Relaxed structures: PtSSe

In PtSSe, every Pt atom was replaced by Ti, Zr, Sn or Hf. Each began in the structure of PtSSe, and the atoms and the lattice relaxed within its symmetry.

PtSSe (P-3m1), relaxed in rVV10 (our DFT code):
{"group": "P-3m1", "cell": {"a": 3.72, "c": 10.278}, "sites": [["Pt", "2c", 0, 0, 0.2646], ["S", "2d", "1/3", "2/3", 0.3832], ["Se", "2d", "1/3", "2/3", 0.8668]]}

PtSSe (P-3m1), relaxed in vdW-DF3-opt2 (Quantum ESPRESSO):
{"group": "P-3m1", "cell": {"a": 3.669, "c": 10.02}, "sites": [["Pt", "2c", 0, 0, 0.268], ["S", "2d", "1/3", "2/3", 0.3874], ["Se", "2d", "1/3", "2/3", 0.8641]]}

PtSSe (P-3m1), relaxed in LDA (GPAW) (doubtful: it relaxed to a cell whose proportions differ from the given one's by over 8%):
{"group": "P-3m1", "cell": {"a": 3.646, "c": 9.321}, "sites": [["Pt", "2c", 0, 0, 0.2644], ["S", "2d", "1/3", "2/3", 0.3893], ["Se", "2d", "1/3", "2/3", 0.874]]}

PtSSe (P-3m1), relaxed in HSE06+D3(BJ) (our DFT code) (doubtful: it relaxed to a cell whose proportions differ from the given one's by over 8%):
{"group": "P-3m1", "cell": {"a": 3.621, "c": 9.532}, "sites": [["Pt", "2c", 0, 0, 0.2643], ["S", "2d", "1/3", "2/3", 0.3875], ["Se", "2d", "1/3", "2/3", 0.8717]]}

TiSSe (P-3m1), relaxed in r2SCAN+D3(BJ) (our DFT code):
{"group": "P-3m1", "cell": {"a": 3.465, "c": 11.826}, "sites": [["S", "2d", "1/3", "2/3", 0.3776], ["Se", "2d", "1/3", "2/3", 0.8699], ["Ti", "2c", 0, 0, 0.2646]]}

TiSSe (P-3m1), relaxed in rVV10 (our DFT code):
{"group": "P-3m1", "cell": {"a": 3.506, "c": 11.911}, "sites": [["S", "2d", "1/3", "2/3", 0.3785], ["Se", "2d", "1/3", "2/3", 0.8712], ["Ti", "2c", 0, 0, 0.2657]]}

TiSSe (P-3m1), relaxed in vdW-DF3-opt2 (Quantum ESPRESSO):
{"group": "P-3m1", "cell": {"a": 3.447, "c": 11.753}, "sites": [["S", "2d", "1/3", "2/3", 0.3804], ["Se", "2d", "1/3", "2/3", 0.8713], ["Ti", "2c", 0, 0, 0.2649]]}

TiSSe (P-3m1), relaxed in LDA (GPAW):
{"group": "P-3m1", "cell": {"a": 3.377, "c": 11.297}, "sites": [["S", "2d", "1/3", "2/3", 0.3836], ["Se", "2d", "1/3", "2/3", 0.8785], ["Ti", "2c", 0, 0, 0.2634]]}

TiSSe (P-3m1), relaxed in HSE06+D3(BJ) (our DFT code):
{"group": "P-3m1", "cell": {"a": 3.415, "c": 11.345}, "sites": [["S", "2d", "1/3", "2/3", 0.3813], ["Se", "2d", "1/3", "2/3", 0.8762], ["Ti", "2c", 0, 0, 0.263]]}

ZrSSe (P-3m1), relaxed in r2SCAN+D3(BJ) (our DFT code):
{"group": "P-3m1", "cell": {"a": 3.728, "c": 12.023}, "sites": [["S", "2d", "1/3", "2/3", 0.3765], ["Se", "2d", "1/3", "2/3", 0.8734], ["Zr", "2c", 0, 0, 0.2611]]}

ZrSSe (P-3m1), relaxed in rVV10 (our DFT code):
{"group": "P-3m1", "cell": {"a": 3.762, "c": 12.018}, "sites": [["S", "2d", "1/3", "2/3", 0.3784], ["Se", "2d", "1/3", "2/3", 0.8757], ["Zr", "2c", 0, 0, 0.262]]}

ZrSSe (P-3m1), relaxed in vdW-DF3-opt2 (Quantum ESPRESSO):
{"group": "P-3m1", "cell": {"a": 3.709, "c": 11.935}, "sites": [["S", "2d", "1/3", "2/3", 0.3794], ["Se", "2d", "1/3", "2/3", 0.8755], ["Zr", "2c", 0, 0, 0.2612]]}

ZrSSe (P-3m1), relaxed in HSE06+D3(BJ) (our DFT code):
{"group": "P-3m1", "cell": {"a": 3.672, "c": 11.582}, "sites": [["S", "2d", "1/3", "2/3", 0.3811], ["Se", "2d", "1/3", "2/3", 0.8794], ["Zr", "2c", 0, 0, 0.2606]]}

SnSSe (P-3m1), relaxed in r2SCAN+D3(BJ) (our DFT code):
{"group": "P-3m1", "cell": {"a": 3.742, "c": 12.18}, "sites": [["S", "2d", "1/3", "2/3", 0.3788], ["Se", "2d", "1/3", "2/3", 0.8704], ["Sn", "2c", 0, 0, 0.2606]]}

SnSSe (P-3m1), relaxed in rVV10 (our DFT code):
{"group": "P-3m1", "cell": {"a": 3.837, "c": 11.896}, "sites": [["S", "2d", "1/3", "2/3", 0.3851], ["Se", "2d", "1/3", "2/3", 0.8755], ["Sn", "2c", 0, 0, 0.2618]]}

SnSSe (P-3m1), relaxed in vdW-DF3-opt2 (Quantum ESPRESSO):
{"group": "P-3m1", "cell": {"a": 3.765, "c": 11.941}, "sites": [["S", "2d", "1/3", "2/3", 0.3845], ["Se", "2d", "1/3", "2/3", 0.8722], ["Sn", "2c", 0, 0, 0.2622]]}

SnSSe (P-3m1), relaxed in HSE06+D3(BJ) (our DFT code):
{"group": "P-3m1", "cell": {"a": 3.702, "c": 11.703}, "sites": [["S", "2d", "1/3", "2/3", 0.3819], ["Se", "2d", "1/3", "2/3", 0.8756], ["Sn", "2c", 0, 0, 0.2599]]}

HfSSe (P-3m1), relaxed in r2SCAN+D3(BJ) (our DFT code):
{"group": "P-3m1", "cell": {"a": 3.689, "c": 12.094}, "sites": [["Hf", "2c", 0, 0, 0.261], ["S", "2d", "1/3", "2/3", 0.3756], ["Se", "2d", "1/3", "2/3", 0.8717]]}

HfSSe (P-3m1), relaxed in rVV10 (our DFT code):
{"group": "P-3m1", "cell": {"a": 3.73, "c": 12.061}, "sites": [["Hf", "2c", 0, 0, 0.2619], ["S", "2d", "1/3", "2/3", 0.3778], ["Se", "2d", "1/3", "2/3", 0.8742]]}

HfSSe (P-3m1), relaxed in vdW-DF3-opt2 (Quantum ESPRESSO):
{"group": "P-3m1", "cell": {"a": 3.676, "c": 11.985}, "sites": [["Hf", "2c", 0, 0, 0.2614], ["S", "2d", "1/3", "2/3", 0.3784], ["Se", "2d", "1/3", "2/3", 0.8735]]}

HfSSe (P-3m1), relaxed in HSE06+D3(BJ) (our DFT code):
{"group": "P-3m1", "cell": {"a": 3.651, "c": 11.666}, "sites": [["Hf", "2c", 0, 0, 0.2605], ["S", "2d", "1/3", "2/3", 0.3801], ["Se", "2d", "1/3", "2/3", 0.8778]]}

ZrSSe (P-3m1), held on the lattice of PtSSe, relaxed in r2SCAN+D3(BJ) (our DFT code):
{"group": "P-3m1", "cell": {"a": 3.634, "c": 10.426}, "sites": [["S", "2d", "1/3", "2/3", 0.3922], ["Se", "2d", "1/3", "2/3", 0.8892], ["Zr", "2c", 0, 0, 0.2622]]}

ZrSSe (P-3m1), held on the lattice of PtSSe, relaxed in rVV10 (our DFT code):
{"group": "P-3m1", "cell": {"a": 3.72, "c": 10.278}, "sites": [["S", "2d", "1/3", "2/3", 0.3926], ["Se", "2d", "1/3", "2/3", 0.8895], ["Zr", "2c", 0, 0, 0.2639]]}

ZrSSe (P-3m1), held on the lattice of PtSSe, relaxed in vdW-DF3-opt2 (Quantum ESPRESSO):
{"group": "P-3m1", "cell": {"a": 3.669, "c": 10.022}, "sites": [["S", "2d", "1/3", "2/3", 0.3948], ["Se", "2d", "1/3", "2/3", 0.8913], ["Zr", "2c", 0, 0, 0.2629]]}

ZrSSe (P-3m1), held on the lattice of PtSSe, relaxed in LDA (GPAW) (doubtful: it relaxed to a cell whose proportions differ from the given one's by over 8%):
{"group": "P-3m1", "cell": {"a": 3.646, "c": 9.32}, "sites": [["S", "2d", "1/3", "2/3", 0.3965], ["Se", "2d", "1/3", "2/3", 0.8936], ["Zr", "2c", 0, 0, 0.2662]]}

ZrSSe (P-3m1), held on the lattice of PtSSe, relaxed in HSE06+D3(BJ) (our DFT code) (doubtful: it relaxed to a cell whose proportions differ from the given one's by over 8%):
{"group": "P-3m1", "cell": {"a": 3.621, "c": 9.53}, "sites": [["S", "2d", "1/3", "2/3", 0.397], ["Se", "2d", "1/3", "2/3", 0.8931], ["Zr", "2c", 0, 0, 0.2645]]}
